Crystal record: ZrTiAlB (P-6m2)

ZrTiAlB was derived from ZrTiAlC (P-6m2; itself made from Ti2AlC by substitution) by replacing C by B.

How was it computed?
Structure relaxed by PBEsol in a DFT program. Relaxed separately: the machine-learned potential SevenNet-0 and r2SCAN.

Computing times, on virtual CPUs of a shared Intel Xeon (Granite Rapids) server
Method | k-points | Work | Runs | Total CPU time
PBEsol | 13×13×3 | 5 cells of 8 atoms, relaxed, some with phonons, elastic constants and resistivity | 167 | 16 h
r2SCAN | 13×13×3 | 5 cells of 8 atoms, relaxed, some with resistivity | 28 | 24 h
This crystal was computed as one of a series. A total includes any relaxation, mostly from another method's geometry, and further runs for band edges, spin states, other properties or references, whose cells and meshes can differ.

The density of states is a broadened average over interpolated bands, and can be 20% or more from the value at the Fermi level itself.

Where are the atoms?
Hexagonal, P-6m2 (No. 187), with a = 3.252 Å, c = 14.360 Å
B 2g (0, 0, 0.2648)
Al 1d (1/3, 2/3, 1/2), 1e (2/3, 1/3, 0)
Ti 2i (2/3, 1/3, 0.3441)
Zr 2h (1/3, 2/3, 0.1683)

What is known of its stability?
At 0 K, PBEsol finds an imaginary vibration in a supercell of 144 atoms, which may only come from too few k-points.

What does the calculation predict?
Formation energy (eV/atom): PBEsol gives −0.327, SevenNet-0 gives −0.449, r2SCAN gives −0.362
Volume per atom (Å³): PBEsol gives 16.44, SevenNet-0 gives 16.60, r2SCAN gives 16.91
Bulk modulus (GPa): PBEsol gives 105, SevenNet-0 gives 105
Density of states at E_F (states/eV per atom): PBEsol gives 0.82, r2SCAN gives 0.69
Shear modulus (GPa): PBEsol gives 58, SevenNet-0 gives 37
Debye temperature from elasticity (K): PBEsol gives 470, SevenNet-0 gives 380
Highest phonon at Γ (cm⁻¹): PBEsol gives 555, SevenNet-0 gives 516

It has no band gap in PBEsol, and the states at the Fermi level are mainly Ti d, Zr d and Al p.